Relaxed structures: BaRuV2O8

Films of BaRuV2O8 with (10-10) faces were cut to different thicknesses. Each has the bulk's composition, and bare surfaces. Indices refer to the conventional cell of the ordered crystal (P-3m1). The in-plane lattice was held at the bulk's, and all atoms relaxed.

BaRuV2O8 (P-3m1), spin-polarized, relaxed in PBEsol:
{"group": "P-3m1", "cell": {"a": 5.496, "c": 7.048}, "sites": [["Ba", "1a", 0, 0, 0], ["O", "2d", "1/3", "2/3", 0.023], ["O", "6i", 0.1606, 0.3212, 0.3325], ["Ru", "1b", 0, 0, 0.5], ["V", "2d", "1/3", "2/3", 0.2572]]}

The (10-10) surface of BaRuV2O8 (P-3m1), 4.8 Å film, spin-polarized, relaxed in r2SCAN:
12
Lattice="5.5093 0 0 0 7.143 0 0 0 16.173" pbc="T T F"
V 0 1.719 6.575
O 0 0.081 6.661
O 2.755 4.722 6.794
O 1.48 2.385 7.097
O 4.03 2.385 7.097
Ba 2.755 0 8.086
Ru 2.755 3.572 8.086
O 1.48 4.758 9.076
O 4.03 4.758 9.076
O 2.755 2.421 9.379
O 0 7.062 9.512
V 0 5.424 9.598

The (10-10) surface of BaRuV2O8 (P-3m1), 4.8 Å film, spin-polarized, relaxed in PBEsol:
12
Lattice="5.4956 0 0 0 7.0482 0 0 0 16.173" pbc="T T F"
V 0 1.704 6.558
O 0 0.071 6.678
O 2.748 4.725 6.806
O 1.469 2.366 7.081
O 4.026 2.366 7.081
Ba 2.748 0 8.086
Ru 2.748 3.524 8.086
O 1.469 4.682 9.092
O 4.026 4.682 9.092
O 2.748 2.323 9.367
O 0 6.977 9.495
V 0 5.345 9.615

The (10-10) surface of BaRuV2O8 (P-3m1), 9.5 Å film, spin-polarized, relaxed in r2SCAN:
24
Lattice="5.5093 0 0 0 7.143 0 0 0 20.9325" pbc="T T F"
V 0 1.694 6.624
O 2.755 4.796 6.63
O 0 0.084 6.849
O 1.458 2.375 7.138
O 4.051 2.375 7.138
Ru 2.755 3.645 7.931
Ba 2.755 7.07 8.376
O 1.422 4.717 8.924
O 4.087 4.717 8.924
O 2.755 2.378 9.528
V 0 5.214 9.741
O 0 6.884 9.762
O 2.755 0.259 11.17
V 2.755 1.929 11.192
O 0 4.765 11.405
O 1.332 2.426 12.009
O 4.177 2.426 12.009
Ba 0 0.073 12.556
Ru 0 3.498 13.001
O 1.297 4.768 13.794
O 4.213 4.768 13.794
O 2.755 7.059 14.084
O 0 2.347 14.303
V 2.755 5.449 14.309

The (10-10) surface of BaRuV2O8 (P-3m1), 9.5 Å film, spin-polarized, relaxed in PBEsol:
24
Lattice="5.4956 0 0 0 7.0482 0 0 0 20.9325" pbc="T T F"
V 0 1.664 6.635
O 2.748 4.778 6.652
O 0 0.06 6.915
O 1.457 2.358 7.145
O 4.038 2.358 7.145
Ru 2.748 3.598 7.938
Ba 2.748 6.979 8.388
O 1.422 4.662 8.926
O 4.074 4.662 8.926
O 2.748 2.359 9.52
V 0 5.154 9.746
O 0 6.823 9.791
O 2.748 0.225 11.142
V 2.748 1.895 11.186
O 0 4.689 11.412
O 1.326 2.386 12.006
O 4.17 2.386 12.006
Ba 0 0.069 12.544
Ru 0 3.45 12.994
O 1.291 4.691 13.788
O 4.205 4.691 13.788
O 2.748 6.988 14.018
O 0 2.271 14.28
V 2.748 5.384 14.297

The (10-10) surface of BaRuV2O8 (P-3m1), 14.3 Å film, spin-polarized, relaxed in r2SCAN:
36
Lattice="5.5093 0 0 0 7.143 0 0 0 25.692" pbc="T T F"
V 0 1.717 6.6
O 2.755 4.825 6.608
O 0 0.104 6.815
O 1.46 2.393 7.122
O 4.049 2.393 7.122
Ru 2.755 3.662 7.91
Ba 2.755 7.095 8.305
O 1.417 4.758 8.89
O 4.092 4.758 8.89
O 2.755 2.366 9.555
V 0 5.271 9.686
O 0 6.927 9.714
O 2.755 0.241 11.207
V 2.755 1.897 11.194
O 0 4.784 11.372
O 1.332 2.409 12.046
O 4.177 2.409 12.046
Ba 0 0 12.846
Ru 0 3.572 12.846
O 1.332 4.734 13.646
O 4.177 4.734 13.646
O 0 2.359 14.32
V 2.755 5.246 14.498
O 2.755 6.902 14.485
O 0 0.216 15.978
V 0 1.872 16.006
O 2.755 4.777 16.137
O 1.417 2.385 16.802
O 4.092 2.385 16.802
Ba 2.755 0.048 17.387
Ru 2.755 3.481 17.782
O 1.46 4.75 18.57
O 4.049 4.75 18.57
O 0 7.039 18.877
O 2.755 2.318 19.084
V 0 5.426 19.092

The (10-10) surface of BaRuV2O8 (P-3m1), 14.3 Å film, spin-polarized, relaxed in PBEsol:
36
Lattice="5.4956 0 0 0 7.0482 0 0 0 25.692" pbc="T T F"
V 0 1.676 6.617
O 2.748 4.77 6.635
O 0 0.063 6.825
O 1.459 2.349 7.151
O 4.036 2.349 7.151
Ru 2.748 3.596 7.932
Ba 2.748 6.987 8.355
O 1.419 4.678 8.895
O 4.076 4.678 8.895
O 2.748 2.344 9.549
V 0 5.205 9.693
O 0 6.864 9.693
O 2.748 0.199 11.191
V 2.748 1.86 11.2
O 0 4.739 11.368
O 1.328 2.368 12.046
O 4.167 2.368 12.046
Ba 0 0 12.846
Ru 0 3.524 12.846
O 1.328 4.68 13.646
O 4.167 4.68 13.646
O 0 2.309 14.324
V 2.748 5.188 14.492
O 2.748 6.849 14.501
O 0 0.184 15.999
V 0 1.843 15.999
O 2.748 4.704 16.143
O 1.419 2.371 16.797
O 4.076 2.371 16.797
Ba 2.748 0.062 17.337
Ru 2.748 3.452 17.76
O 1.459 4.699 18.541
O 4.036 4.699 18.541
O 0 6.985 18.867
O 2.748 2.278 19.057
V 0 5.372 19.075
